Relaxed structures: NbWO4

A uniaxial stress strained NbWO4 along [010]. Positive strain is tensile. Indices refer to the conventional cell of the ordered crystal (Cmmm). On the tetragonal axes of the simpler crystal in which Nb and W aren't told apart, [010] is of the type <110>. The atoms and the rest of the lattice relaxed, so that the only stress is the imposed one.

NbWO4 (Cmmm), -0.8% uniaxial strain along [010], relaxed in PBEsol (VASP):
{"group": "Cmmm", "cell": {"a": 6.979, "b": 6.987, "c": 2.776}, "sites": [["Nb", "2a", 0, 0, 0], ["O", "4h", 0.2195, 0, 0.5], ["O", "4i", 0, 0.288, 0], ["W", "2c", 0, 0.5, 0.5]]}

NbWO4 (Cmmm), +0.8% uniaxial strain along [010], relaxed in PBEsol (VASP):
{"group": "Cmmm", "cell": {"a": 6.984, "b": 7.099, "c": 2.756}, "sites": [["Nb", "2a", 0, 0, 0], ["O", "4h", 0.2199, 0, 0.5], ["O", "4i", 0, 0.2875, 0], ["W", "2c", 0, 0.5, 0.5]]}

NbWO4 (Cmmm), +1.6% uniaxial strain along [010], relaxed in PBEsol (VASP):
{"group": "Cmmm", "cell": {"a": 6.986, "b": 7.156, "c": 2.748}, "sites": [["Nb", "2a", 0, 0, 0], ["O", "4h", 0.2201, 0, 0.5], ["O", "4i", 0, 0.2875, 0], ["W", "2c", 0, 0.5, 0.5]]}

NbWO4 (Cmmm), +1.6% uniaxial strain along [010], other dimensions held, relaxed in PBEsol (VASP):
{"group": "Cmmm", "cell": {"a": 6.982, "b": 7.156, "c": 2.765}, "sites": [["Nb", "2a", 0, 0, 0], ["O", "4h", 0.2197, 0, 0.5], ["O", "4i", 0, 0.2881, 0], ["W", "2c", 0, 0.5, 0.5]]}
